Relaxed structures: Ga4Te3Se

Shear strain was applied to Ga4Te3Se between [100] and [010]. The strain is the decrease of the right angle between them, in hundredths of a radian. Indices refer to the conventional cell of the ordered crystal (Pm). On the hexagonal axes of the simpler crystal in which Te and Se aren't told apart, [010] is of the type <11-20> and [100] is of the type <10-10>. Only the atoms relaxed in the strained cells.

Ga4Te3Se (Pm), relaxed in r2SCAN+D3(BJ) (our DFT code):
{"group": "Pm", "cell": {"a": 6.915, "b": 4.001, "c": 8.703, "beta": 105.21}, "sites": [["Ga", "1a", 0.002, 0, 0.9978], ["Ga", "1a", 0.1052, 0, 0.2865], ["Ga", "1b", 0.4968, 0.5, 0.9998], ["Ga", "1b", 0.5867, 0.5, 0.2889], ["Se", "1a", 0.4709, 0, 0.4168], ["Te", "1a", 0.2839, 0, 0.8438], ["Te", "1b", 0.7814, 0.5, 0.8483], ["Te", "1b", 0.9794, 0.5, 0.4372]]}

Ga4Te3Se (Pm), relaxed in PBEsol+D3(BJ) (VASP):
{"group": "Pm", "cell": {"a": 6.825, "b": 3.949, "c": 8.269, "beta": 105.78}, "sites": [["Ga", "1a", 0.0005, 0, 0.9887], ["Ga", "1a", 0.1084, 0, 0.2911], ["Ga", "1b", 0.4941, 0.5, 0.9955], ["Ga", "1b", 0.5877, 0.5, 0.2979], ["Se", "1a", 0.4767, 0, 0.4365], ["Te", "1a", 0.2805, 0, 0.8258], ["Te", "1b", 0.7739, 0.5, 0.8315], ["Te", "1b", 0.9846, 0.5, 0.4521]]}

Ga4Te3Se (Pm), relaxed in HSE06+D3(BJ) (our DFT code):
{"group": "Pm", "cell": {"a": 6.852, "b": 3.961, "c": 8.412, "beta": 105.58}, "sites": [["Ga", "1a", 0.0006, 0, 0.9915], ["Ga", "1a", 0.1072, 0, 0.2903], ["Ga", "1b", 0.4952, 0.5, 0.9963], ["Ga", "1b", 0.588, 0.5, 0.2952], ["Se", "1a", 0.4745, 0, 0.4287], ["Te", "1a", 0.2817, 0, 0.833], ["Te", "1b", 0.7768, 0.5, 0.8377], ["Te", "1b", 0.9824, 0.5, 0.4465]]}

Ga4Te3Se (Pm), relaxed in LDA (CP2K):
{"group": "Pm", "cell": {"a": 6.865, "b": 3.973, "c": 8.508, "beta": 105.41}, "sites": [["Ga", "1a", 0.0017, 0, 0.995], ["Ga", "1a", 0.1063, 0, 0.2882], ["Ga", "1b", 0.4959, 0.5, 0.9981], ["Ga", "1b", 0.5869, 0.5, 0.2917], ["Se", "1a", 0.4729, 0, 0.424], ["Te", "1a", 0.2824, 0, 0.8371], ["Te", "1b", 0.7791, 0.5, 0.8422], ["Te", "1b", 0.9812, 0.5, 0.4429]]}

Ga4Te3Se (Pm), +1.5% shear strain between [100] and [010], relaxed in r2SCAN+D3(BJ) (our DFT code):
8
Lattice="-0.03 -4.0007 0 6.9149 0.0518 0.0022 -2.2833 -0.0171 8.3967" pbc="T T T"
Ga 3.382 -1.977 2.427
Ga 0.073 0 2.406
Se 2.274 -3.978 3.501
Te 5.758 -1.948 3.673
Te 0.007 -3.998 7.085
Te 3.452 -1.971 7.125
Ga 1.138 -2.001 8.396
Ga -2.264 -0.025 8.378

Ga4Te3Se (Pm), +1.5% shear strain between [100] and [010], relaxed in rVV10 (our DFT code):
8
Lattice="-0.0307 -4.0986 0 7.0832 0.0531 0.0027 -2.3383 -0.0176 8.3196" pbc="T T T"
Ga 3.463 -2.025 2.447
Ga 0.076 0.001 2.414
Se 2.325 -4.075 3.547
Te 5.901 -1.994 3.705
Te 0.014 -4.097 6.952
Te 3.532 -2.02 6.989
Ga 1.166 -2.051 8.287
Ga -2.317 -0.026 8.257

Ga4Te3Se (Pm), +1.5% shear strain between [100] and [010], relaxed in PBEsol+D3(BJ) (VASP):
8
Lattice="-0.0296 -3.9488 0 6.8247 0.0512 0.0018 -2.2538 -0.0169 7.9564" pbc="T T T"
Ga 0.054 -3.946 2.317
Ga 3.325 -1.952 2.37
Se 2.24 -3.923 3.472
Te 5.686 -1.918 3.599
Te 3.393 -1.948 6.618
Te 0.052 0 6.571
Ga 1.113 -1.977 7.921
Ga -2.225 -0.028 7.867

Ga4Te3Se (Pm), +1.5% shear strain between [100] and [010], relaxed in HSE06+D3(BJ) (our DFT code):
8
Lattice="-0.0297 -3.961 0 6.852 0.0513 0.0028 -2.2618 -0.017 8.1053" pbc="T T T"
Ga 0.048 -3.96 2.353
Ga 3.346 -1.958 2.394
Se 2.251 -3.936 3.474
Te 5.707 -1.926 3.621
Te 0.016 -3.96 6.753
Te 3.414 -1.953 6.793
Ga -2.238 -0.027 8.038
Ga 1.125 -1.982 8.077

Ga4Te3Se (Pm), +3% shear strain between [100] and [010], relaxed in r2SCAN+D3(BJ) (our DFT code):
8
Lattice="-0.06 -4.0007 0 6.9149 0.1037 0.0022 -2.2833 -0.0343 8.3967" pbc="T T T"
Ga 3.368 -1.954 2.427
Ga 0.073 -0.001 2.406
Se 2.243 -3.956 3.501
Te 5.743 -1.895 3.673
Te -0.023 -3.996 7.086
Te 3.437 -1.942 7.125
Ga 1.123 -2.001 8.396
Ga -2.264 -0.051 8.378

Ga4Te3Se (Pm), +3% shear strain between [100] and [010], relaxed in rVV10 (our DFT code):
8
Lattice="-0.0615 -4.0986 0 7.0832 0.1062 0.0027 -2.3383 -0.0351 8.3196" pbc="T T T"
Ga 3.448 -2 2.447
Ga 0.076 0.001 2.414
Se 2.294 -4.052 3.547
Te 5.885 -1.939 3.706
Te -0.017 -4.096 6.952
Te 3.517 -1.99 6.989
Ga 1.151 -2.052 8.287
Ga -2.317 -0.052 8.257

Ga4Te3Se (Pm), +3% shear strain between [100] and [010], relaxed in PBEsol+D3(BJ) (VASP):
8
Lattice="-0.0592 -3.9488 0 6.8247 0.1023 0.0018 -2.2538 -0.0338 7.9564" pbc="T T T"
Ga 0.025 -3.946 2.316
Ga 3.31 -1.927 2.371
Se 2.211 -3.899 3.473
Te 5.671 -1.863 3.599
Te -0.007 -3.947 6.571
Te 3.377 -1.92 6.618
Ga 1.099 -1.98 7.922
Ga -2.225 -0.055 7.867

Ga4Te3Se (Pm), +3% shear strain between [100] and [010], relaxed in HSE06+D3(BJ) (our DFT code):
8
Lattice="-0.0595 -3.961 0 6.852 0.1027 0.0028 -2.2618 -0.0339 8.1053" pbc="T T T"
Ga 0.018 -3.959 2.353
Ga 3.331 -1.934 2.394
Se 2.222 -3.912 3.474
Te 5.692 -1.872 3.621
Te -0.014 -3.958 6.754
Te 3.399 -1.925 6.793
Ga -2.238 -0.054 8.038
Ga 1.11 -1.984 8.077

Ga4Te3Se (Pm), +4.5% shear strain between [100] and [010], relaxed in r2SCAN+D3(BJ) (our DFT code):
8
Lattice="-0.09 -4.0007 0 6.9149 0.1555 0.0022 -2.2833 -0.0514 8.3967" pbc="T T T"
Ga 3.353 -1.93 2.427
Ga 0.073 -0.001 2.406
Se 2.213 -3.933 3.5
Te 5.728 -1.842 3.673
Te -0.054 -3.993 7.086
Te 3.422 -1.913 7.125
Ga 1.109 -2.001 8.396
Ga -2.263 -0.076 8.379

Ga4Te3Se (Pm), +4.5% shear strain between [100] and [010], relaxed in rVV10 (our DFT code):
8
Lattice="-0.0922 -4.0986 0 7.0832 0.1593 0.0027 -2.3383 -0.0527 8.3196" pbc="T T T"
Ga 3.433 -1.976 2.447
Ga 0.076 0.002 2.415
Se 2.263 -4.029 3.546
Te 5.869 -1.884 3.706
Te -0.048 -4.095 6.953
Te 3.502 -1.961 6.989
Ga 1.136 -2.053 8.287
Ga -2.317 -0.077 8.258

Ga4Te3Se (Pm), +4.5% shear strain between [100] and [010], relaxed in PBEsol+D3(BJ) (VASP):
8
Lattice="-0.0889 -3.9488 0 6.8247 0.1535 0.0018 -2.2538 -0.0507 7.9564" pbc="T T T"
Ga -0.005 -3.944 2.317
Ga 3.296 -1.904 2.371
Se 2.18 -3.875 3.473
Te 5.655 -1.807 3.599
Te -0.037 -3.947 6.571
Te 3.363 -1.893 6.618
Ga 1.084 -1.983 7.921
Ga -2.224 -0.082 7.868

Ga4Te3Se (Pm), +4.5% shear strain between [100] and [010], relaxed in HSE06+D3(BJ) (our DFT code):
8
Lattice="-0.0892 -3.961 0 6.852 0.154 0.0028 -2.2618 -0.0509 8.1053" pbc="T T T"
Ga -0.012 -3.958 2.353
Ga 3.317 -1.912 2.394
Se 2.192 -3.888 3.473
Te 5.676 -1.817 3.621
Te -0.044 -3.957 6.754
Te 3.384 -1.897 6.794
Ga -2.238 -0.08 8.038
Ga 1.096 -1.986 8.077

Ga4Te3Se (Pm), +4.5% shear strain between [100] and [010], relaxed in LDA (CP2K):
8
Lattice="-0.0894 -3.9725 0 6.8651 0.1544 0.003 -2.2659 -0.0511 8.1997" pbc="T T T"
Ga 3.324 -1.917 2.393
Ga 0.076 0 2.364
Se 2.196 -3.905 3.478
Te 5.687 -1.827 3.635
Te -0.047 -3.966 6.865
Te 3.396 -1.899 6.908
Ga 1.099 -1.989 8.185
Ga -2.243 -0.075 8.159
